Relaxed structures: PbHfO2S

Hydrostatic pressure was applied to PbHfO2S. The atoms and the lattice relaxed at each pressure.

PbHfO2S (Pmm2), unstable to distortion according to a learned potential, relaxed in PBEsol (VASP):
{"group": "Pmm2", "cell": {"a": 4.087, "b": 5.102, "c": 4.087}, "sites": [["Hf", "1d", 0.5, 0.5, 0.4615], ["O", "1b", 0, 0.5, 0.4601], ["O", "1d", 0.5, 0.5, 0.9613], ["Pb", "1a", 0, 0, 0.964], ["S", "1c", 0.5, 0, 0.4629]]}

PbHfO2S (Pmm2), at 4 GPa, relaxed in PBEsol (VASP):
{"group": "Pmm2", "cell": {"a": 4.058, "b": 5.022, "c": 4.058}, "sites": [["Hf", "1d", 0.5, 0.5, 0.4616], ["O", "1b", 0, 0.5, 0.46], ["O", "1d", 0.5, 0.5, 0.9614], ["Pb", "1a", 0, 0, 0.9639], ["S", "1c", 0.5, 0, 0.463]]}

PbHfO2S (Pmm2), at 8 GPa, relaxed in PBEsol (VASP):
{"group": "Pmm2", "cell": {"a": 4.031, "b": 4.956, "c": 4.031}, "sites": [["Hf", "1d", 0.5, 0.5, 0.4615], ["O", "1b", 0, 0.5, 0.459], ["O", "1d", 0.5, 0.5, 0.9612], ["Pb", "1a", 0, 0, 0.9646], ["S", "1c", 0.5, 0, 0.4635]]}

PbHfO2S (Pmm2), at 12 GPa, relaxed in PBEsol (VASP):
{"group": "Pmm2", "cell": {"a": 4.007, "b": 4.899, "c": 4.007}, "sites": [["Hf", "1d", 0.5, 0.5, 0.4612], ["O", "1b", 0, 0.5, 0.4567], ["O", "1d", 0.5, 0.5, 0.9607], ["Pb", "1a", 0, 0, 0.9663], ["S", "1c", 0.5, 0, 0.4649]]}

PbHfO2S (Pmm2), at 16 GPa, relaxed in PBEsol (VASP):
{"group": "Pmm2", "cell": {"a": 3.978, "b": 4.842, "c": 3.991}, "sites": [["Hf", "1d", 0.5, 0.5, 0.4532], ["O", "1b", 0, 0.5, 0.4162], ["O", "1d", 0.5, 0.5, 0.9507], ["Pb", "1a", 0, 0, 0.9988], ["S", "1c", 0.5, 0, 0.4909]]}
